Relaxed structures: Fe3RhN

Biaxial strain was applied to Fe3RhN in the (001) plane. Positive strain is tensile. Indices refer to the conventional cell of the ordered crystal (Pm-3m). The atoms and the rest of the lattice relaxed, so that the only stress is the imposed one.

Fe3RhN (Pm-3m), -1% biaxial strain in the (001) plane, spin-polarized, relaxed in PBE (Quantum ESPRESSO):
{"group": "P4/mmm", "cell": {"a": 3.809, "c": 3.88}, "sites": [["Fe", "1c", 0.5, 0.5, 0], ["Fe", "2e", 0, 0.5, 0.5], ["N", "1d", 0.5, 0.5, 0.5], ["Rh", "1a", 0, 0, 0]]}

Fe3RhN (Pm-3m), -1% biaxial strain in the (001) plane, spin-polarized, relaxed in PBEsol (VASP):
{"group": "P4/mmm", "cell": {"a": 3.737, "c": 3.8}, "sites": [["Fe", "1c", 0.5, 0.5, 0], ["Fe", "2e", 0, 0.5, 0.5], ["N", "1d", 0.5, 0.5, 0.5], ["Rh", "1a", 0, 0, 0]]}

Fe3RhN (Pm-3m), -0.5% biaxial strain in the (001) plane, spin-polarized, relaxed in PBE (Quantum ESPRESSO):
{"group": "P4/mmm", "cell": {"a": 3.828, "c": 3.863}, "sites": [["Fe", "1c", 0.5, 0.5, 0], ["Fe", "2e", 0, 0.5, 0.5], ["N", "1d", 0.5, 0.5, 0.5], ["Rh", "1a", 0, 0, 0]]}

Fe3RhN (Pm-3m), -0.5% biaxial strain in the (001) plane, spin-polarized, relaxed in PBEsol (VASP):
{"group": "P4/mmm", "cell": {"a": 3.756, "c": 3.788}, "sites": [["Fe", "1c", 0.5, 0.5, 0], ["Fe", "2e", 0, 0.5, 0.5], ["N", "1d", 0.5, 0.5, 0.5], ["Rh", "1a", 0, 0, 0]]}

Fe3RhN (Pm-3m), +0.5% biaxial strain in the (001) plane, spin-polarized, relaxed in PBE (Quantum ESPRESSO):
{"group": "P4/mmm", "cell": {"a": 3.867, "c": 3.832}, "sites": [["Fe", "1c", 0.5, 0.5, 0], ["Fe", "2e", 0, 0.5, 0.5], ["N", "1d", 0.5, 0.5, 0.5], ["Rh", "1a", 0, 0, 0]]}

Fe3RhN (Pm-3m), +0.5% biaxial strain in the (001) plane, spin-polarized, relaxed in PBEsol (VASP):
{"group": "P4/mmm", "cell": {"a": 3.794, "c": 3.764}, "sites": [["Fe", "1c", 0.5, 0.5, 0], ["Fe", "2e", 0, 0.5, 0.5], ["N", "1d", 0.5, 0.5, 0.5], ["Rh", "1a", 0, 0, 0]]}

Fe3RhN (Pm-3m), +1% biaxial strain in the (001) plane, spin-polarized, relaxed in PBE (Quantum ESPRESSO):
{"group": "P4/mmm", "cell": {"a": 3.886, "c": 3.817}, "sites": [["Fe", "1c", 0.5, 0.5, 0], ["Fe", "2e", 0, 0.5, 0.5], ["N", "1d", 0.5, 0.5, 0.5], ["Rh", "1a", 0, 0, 0]]}

Fe3RhN (Pm-3m), +1% biaxial strain in the (001) plane, spin-polarized, relaxed in PBEsol (VASP):
{"group": "P4/mmm", "cell": {"a": 3.813, "c": 3.752}, "sites": [["Fe", "1c", 0.5, 0.5, 0], ["Fe", "2e", 0, 0.5, 0.5], ["N", "1d", 0.5, 0.5, 0.5], ["Rh", "1a", 0, 0, 0]]}

Fe3RhN (Pm-3m), +1% biaxial strain in the (001) plane, other dimensions held, spin-polarized, relaxed in PBE (Quantum ESPRESSO):
{"group": "P4/mmm", "cell": {"a": 3.886, "c": 3.847}, "sites": [["Fe", "1c", 0.5, 0.5, 0], ["Fe", "2e", 0, 0.5, 0.5], ["N", "1d", 0.5, 0.5, 0.5], ["Rh", "1a", 0, 0, 0]]}

Fe3RhN (Pm-3m), +1% biaxial strain in the (001) plane, other dimensions held, spin-polarized, relaxed in PBEsol (VASP):
{"group": "P4/mmm", "cell": {"a": 3.813, "c": 3.775}, "sites": [["Fe", "1c", 0.5, 0.5, 0], ["Fe", "2e", 0, 0.5, 0.5], ["N", "1d", 0.5, 0.5, 0.5], ["Rh", "1a", 0, 0, 0]]}
